Relaxed structures: Rh4Pt5

In Rh4Pt5, a fraction x of the Rh atoms was replaced by Ag. Every composition used one cell of 9 atoms with 4 of these sites, and the atoms and the lattice relaxed.

Rh4Pt5 (I4/mmm), relaxed in PBEsol (our DFT code):
{"group": "I4/mmm", "cell": {"a": 8.185, "c": 3.854}, "sites": [["Pt", "2a", 0, 0, 0], ["Pt", "8i", 0, 0.3303, 0], ["Rh", "8h", 0.1663, 0.1663, 0.5]]}

Rh4Pt5 (I4/mmm), relaxed in LDA (VASP):
{"group": "I4/mmm", "cell": {"a": 8.143, "c": 3.834}, "sites": [["Pt", "2a", 0, 0, 0], ["Pt", "8i", 0, 0.3302, 0], ["Rh", "8h", 0.1663, 0.1663, 0.5]]}

Rh4Pt5 (I4/mmm), relaxed in mBEEF (VASP):
{"group": "I4/mmm", "cell": {"a": 8.135, "c": 3.835}, "sites": [["Pt", "2a", 0, 0, 0], ["Pt", "8i", 0, 0.3308, 0], ["Rh", "8h", 0.1659, 0.1659, 0.5]]}

Rh4Pt5 (I4/mmm), relaxed in HSE06 (our DFT code):
{"group": "I4/mmm", "cell": {"a": 8.185, "c": 3.87}, "sites": [["Pt", "2a", 0, 0, 0], ["Pt", "8i", 0, 0.3295, 0], ["Rh", "8h", 0.1661, 0.1661, 0.5]]}

AgRh3Pt5 (Fmm2), relaxed in PBEsol (our DFT code):
{"group": "Fmm2", "cell": {"a": 3.894, "b": 11.673, "c": 11.618}, "sites": [["Ag", "4a", 0, 0, 0.3335], ["Pt", "4a", 0, 0, 0.0026], ["Pt", "8c", 0, 0.1659, 0.1646], ["Pt", "8c", 0, 0.1677, 0.8349], ["Rh", "4a", 0, 0, 0.6615], ["Rh", "8c", 0, 0.1686, 0.5016]]}

Ag2Rh2Pt5 (Imm2), relaxed in PBEsol (our DFT code):
{"group": "Imm2", "cell": {"a": 3.932, "b": 8.254, "c": 8.316}, "sites": [["Ag", "4d", 0, 0.1659, 0.3327], ["Pt", "2b", 0, 0.5, 0.0085], ["Pt", "2b", 0, 0.5, 0.3315], ["Pt", "2b", 0, 0.5, 0.6626], ["Pt", "4d", 0, 0.1667, 0.0003], ["Rh", "4d", 0, 0.1611, 0.6657]]}

Ag2Rh2Pt5 (Imm2), relaxed in LDA (VASP):
{"group": "Imm2", "cell": {"a": 3.908, "b": 8.206, "c": 8.262}, "sites": [["Ag", "4d", 0, 0.3341, 0.3327], ["Pt", "2a", 0, 0, 0.0079], ["Pt", "2a", 0, 0, 0.3313], ["Pt", "2a", 0, 0, 0.6634], ["Pt", "4d", 0, 0.333, 0.0003], ["Rh", "4d", 0, 0.3388, 0.6657]]}

Ag2Rh2Pt5 (Imm2), relaxed in mBEEF (VASP):
{"group": "Imm2", "cell": {"a": 3.917, "b": 8.214, "c": 8.316}, "sites": [["Ag", "4d", 0, 0.3346, 0.3329], ["Pt", "2a", 0, 0, 0.0114], ["Pt", "2a", 0, 0, 0.3314], ["Pt", "2a", 0, 0, 0.6588], ["Pt", "4d", 0, 0.3351, 0.0007], ["Rh", "4d", 0, 0.34, 0.6655]]}

Ag2Rh2Pt5 (Imm2), relaxed in HSE06 (our DFT code):
{"group": "Imm2", "cell": {"a": 3.948, "b": 8.263, "c": 8.42}, "sites": [["Ag", "4d", 0, 0.3336, 0.3322], ["Pt", "2a", 0, 0, 0.0097], ["Pt", "2a", 0, 0, 0.3315], ["Pt", "2a", 0, 0, 0.6624], ["Pt", "4d", 0, 0.3352, 0.0014], ["Rh", "4d", 0, 0.3446, 0.6646]]}

Ag3RhPt5 (Fmm2), relaxed in PBEsol (our DFT code):
{"group": "Fmm2", "cell": {"a": 3.962, "b": 11.719, "c": 11.873}, "sites": [["Ag", "4a", 0, 0, 0.3369], ["Ag", "8c", 0, 0.1678, 0.5001], ["Pt", "4a", 0, 0, 0.0034], ["Pt", "8c", 0, 0.163, 0.1692], ["Pt", "8c", 0, 0.1669, 0.8276], ["Rh", "4a", 0, 0, 0.666]]}

Ag4Pt5 (I4/mmm), relaxed in r2SCAN (our DFT code):
{"group": "I4/mmm", "cell": {"a": 8.43, "c": 4.065}, "sites": [["Ag", "8h", 0.1662, 0.1662, 0.5], ["Pt", "2a", 0, 0, 0], ["Pt", "8i", 0, 0.3394, 0]]}

Ag4Pt5 (I4/mmm), relaxed in PBEsol (our DFT code):
{"group": "I4/mmm", "cell": {"a": 8.37, "c": 4.017}, "sites": [["Ag", "8h", 0.1662, 0.1662, 0.5], ["Pt", "2a", 0, 0, 0], ["Pt", "8i", 0, 0.3385, 0]]}

Ag4Pt5 (I4/mmm), relaxed in mBEEF (VASP):
{"group": "I4/mmm", "cell": {"a": 8.369, "c": 4.026}, "sites": [["Ag", "8h", 0.166, 0.166, 0.5], ["Pt", "2a", 0, 0, 0], ["Pt", "8i", 0, 0.3416, 0]]}

Ag4Pt5 (I4/mmm), relaxed in HSE06 (our DFT code):
{"group": "I4/mmm", "cell": {"a": 8.433, "c": 4.071}, "sites": [["Ag", "8h", 0.1663, 0.1663, 0.5], ["Pt", "2a", 0, 0, 0], ["Pt", "8i", 0, 0.3406, 0]]}
